Relaxed structures: AgCu3In

One point defect at a time was put into AgCu3In: Cu vacancy (site 1 of 4); In-on-Cu antisite (site 4 of 4); In vacancy. The perfect cell has 30 atoms. Its lattice was held, and the atoms relaxed.

AgCu3In (P-1), relaxed in r2SCAN:
{"group": "P-1", "cell": {"a": 4.859, "b": 4.985, "c": 6.747, "alpha": 68.87, "beta": 77.15, "gamma": 89.4}, "sites": [["Ag", "2i", 0.2839, 0.562, 0.8777], ["Cu", "1a", 0, 0, 0], ["Cu", "1d", 0.5, 0, 0], ["Cu", "2i", 0.158, 0.1073, 0.2987], ["Cu", "2i", 0.1616, 0.602, 0.3], ["In", "2i", 0.3618, 0.196, 0.6104]]}

A neutral Cu vacancy (site 1 of 4) in AgCu3In (P-1), 30-atom cell, relaxed in r2SCAN:
{"group": "P-1", "cell": {"a": 6.924, "b": 7.46, "c": 9.149, "alpha": 98.03, "beta": 106.99, "gamma": 93.98}, "sites": [["Ag", "2i", 0.095, 0.3439, 0.4655], ["Ag", "2i", 0.2399, 0.3216, 0.1995], ["Ag", "2i", 0.4264, 0.0105, 0.1317], ["Cu", "1h", 0.5, 0.5, 0.5], ["Cu", "2i", 0.112, 0.4915, 0.7916], ["Cu", "2i", 0.1197, 0.9895, 0.2886], ["Cu", "2i", 0.1605, 0.8397, 0.8372], ["Cu", "2i", 0.2131, 0.6794, 0.3788], ["Cu", "2i", 0.2209, 0.1801, 0.8797], ["Cu", "2i", 0.33, 0.6676, 0.6673], ["Cu", "2i", 0.4484, 0.1548, 0.4544], ["Cu", "2i", 0.4487, 0.6581, 0.9544], ["In", "2i", 0.1111, 0.7003, 0.0723], ["In", "2i", 0.2136, 0.9854, 0.5957], ["In", "2i", 0.4579, 0.3537, 0.7427]]}

A neutral Cu vacancy (site 1 of 4) in AgCu3In (P-1), 30-atom cell, relaxed in PBEsol:
{"group": "P-1", "cell": {"a": 6.877, "b": 7.393, "c": 9.099, "alpha": 97.98, "beta": 107.1, "gamma": 93.8}, "sites": [["Ag", "2i", 0.0956, 0.3429, 0.4656], ["Ag", "2i", 0.2401, 0.3231, 0.1997], ["Ag", "2i", 0.4276, 0.0095, 0.1322], ["Cu", "1h", 0.5, 0.5, 0.5], ["Cu", "2i", 0.1125, 0.4904, 0.7909], ["Cu", "2i", 0.1221, 0.9897, 0.2873], ["Cu", "2i", 0.1601, 0.8397, 0.8376], ["Cu", "2i", 0.2109, 0.6799, 0.3792], ["Cu", "2i", 0.2206, 0.1802, 0.8814], ["Cu", "2i", 0.3296, 0.6676, 0.6673], ["Cu", "2i", 0.4492, 0.1541, 0.4537], ["Cu", "2i", 0.4502, 0.6575, 0.954], ["In", "2i", 0.1115, 0.6992, 0.0714], ["In", "2i", 0.2123, 0.9869, 0.5962], ["In", "2i", 0.4589, 0.3521, 0.7422]]}

A neutral In-on-Cu antisite (site 4 of 4) in AgCu3In (P-1), 30-atom cell, relaxed in r2SCAN:
30
Lattice="-4.8003 4.9901 0.0318 -3.4119 -2.602 6.1026 6.3634 2.3718 6.131" pbc="T T T"
Cu -3.606 3.649 1.831
Cu 1.19 1.095 1.912
In -1.191 -0.056 2.395
In -2.164 2.433 3.756
In 2.755 2.409 3.84
Cu -4.55 1.161 4.31
Cu 0.272 1.15 4.334
Cu -4.576 3.672 4.277
Cu 0.278 3.678 4.356
Ag -2.203 -0.141 5.273
Ag -2.094 4.906 5.408
Ag 2.714 4.889 5.37
Cu -5.791 2.385 6.126
Cu 1.518 2.395 6.146
Cu -3.387 2.488 6.098
Cu -0.906 2.451 6.133
Cu 3.959 2.367 6.157
Cu 1.568 7.343 6.158
Ag -4.652 -0.16 6.815
Ag 0.315 -0.122 6.83
Ag 0.354 4.868 6.914
In -2.22 1.026 7.904
Cu 2.74 1.108 7.961
Cu 2.768 3.604 7.979
Cu -2.152 3.681 7.959
In 0.419 2.365 8.526
In -4.667 2.388 8.554
In -0.653 4.779 9.871
Cu 1.768 1.045 10.405
Cu -3.049 3.526 10.411

A neutral In-on-Cu antisite (site 4 of 4) in AgCu3In (P-1), 30-atom cell, relaxed in PBEsol:
30
Lattice="-4.7663 4.957 0.0186 -3.3762 -2.5895 6.0452 6.3348 2.356 6.0927" pbc="T T T"
Cu -3.586 3.62 1.8
Cu 1.175 1.091 1.899
In -1.19 -0.058 2.377
In -2.124 2.416 3.711
In 2.757 2.399 3.804
Cu -4.523 3.648 4.224
Cu -4.493 1.141 4.266
Cu 0.291 1.135 4.302
Cu 0.296 3.655 4.32
Ag -2.171 -0.144 5.221
Ag -2.066 4.875 5.35
Ag 2.714 4.856 5.319
Cu -3.347 2.478 6.037
Cu 3.946 2.349 6.112
Cu -5.737 2.366 6.059
Cu -0.887 2.434 6.081
Cu 1.523 2.376 6.098
Cu 1.573 7.296 6.105
Ag -4.611 -0.164 6.756
Ag 0.318 -0.123 6.788
Ag 0.364 4.832 6.861
In -2.199 1.012 7.828
Cu 2.73 1.094 7.901
Cu 2.758 3.582 7.918
Cu -2.131 3.654 7.891
In 0.423 2.345 8.46
In -4.629 2.368 8.475
In -0.612 4.743 9.779
Cu 1.789 1.036 10.322
Cu -2.995 3.491 10.316

A neutral In vacancy in AgCu3In (P-1), 30-atom cell, relaxed in r2SCAN:
29
Lattice="-4.8003 4.9901 0.0318 -3.4119 -2.602 6.1026 6.3634 2.3718 6.131" pbc="T T T"
Cu 1.165 1.284 1.85
Cu -3.586 3.737 1.862
In -1.224 -0.051 2.39
In -2.149 2.453 3.739
Cu -4.592 1.123 4.3
Cu 0.35 1.161 4.251
Cu 0.322 3.638 4.268
Cu -4.56 3.659 4.307
Ag -2.092 4.985 5.325
Ag -2.188 -0.086 5.406
Ag 2.75 4.768 5.358
Cu -0.904 2.354 6.134
Cu 1.524 2.387 6.075
Cu 3.927 2.358 6.078
Cu -5.777 2.421 6.164
Cu -3.356 2.385 6.152
Cu 1.561 7.344 6.17
Ag 0.315 -0.118 6.816
Ag -4.603 -0.073 6.899
Ag 0.337 4.805 6.897
Cu 2.695 1.094 7.926
Cu 2.699 3.616 7.944
Cu -2.212 1.11 7.992
Cu -2.124 3.614 7.972
In 0.231 2.112 8.604
In -4.642 2.594 8.626
In -0.625 4.769 9.869
Cu 1.801 1.025 10.436
Cu -2.995 3.493 10.465

A neutral In vacancy in AgCu3In (P-1), 30-atom cell, relaxed in PBEsol:
29
Lattice="-4.7663 4.957 0.0186 -3.3762 -2.5895 6.0452 6.3348 2.356 6.0927" pbc="T T T"
Cu 1.147 1.288 1.82
Cu -3.563 3.709 1.836
In -1.224 -0.048 2.37
In -2.097 2.453 3.69
Cu -4.532 1.102 4.246
Cu 0.385 1.142 4.213
Cu 0.355 3.613 4.232
Cu -4.509 3.631 4.252
Ag -2.16 -0.086 5.33
Ag 2.748 4.747 5.332
Ag -2.052 4.934 5.291
Cu 3.913 2.344 6.029
Cu 1.528 2.368 6.035
Cu -0.882 2.336 6.08
Cu -5.721 2.395 6.096
Cu -3.32 2.37 6.086
Cu 1.57 7.295 6.119
Ag 0.313 -0.12 6.743
Ag -4.558 -0.076 6.832
Ag 0.346 4.768 6.855
Cu -2.211 1.103 7.909
Cu 2.686 1.087 7.872
Cu -2.105 3.597 7.895
Cu 2.683 3.596 7.891
In 0.215 2.048 8.556
In -4.617 2.618 8.565
In -0.576 4.72 9.772
Cu 1.832 1.013 10.351
Cu -2.931 3.454 10.374
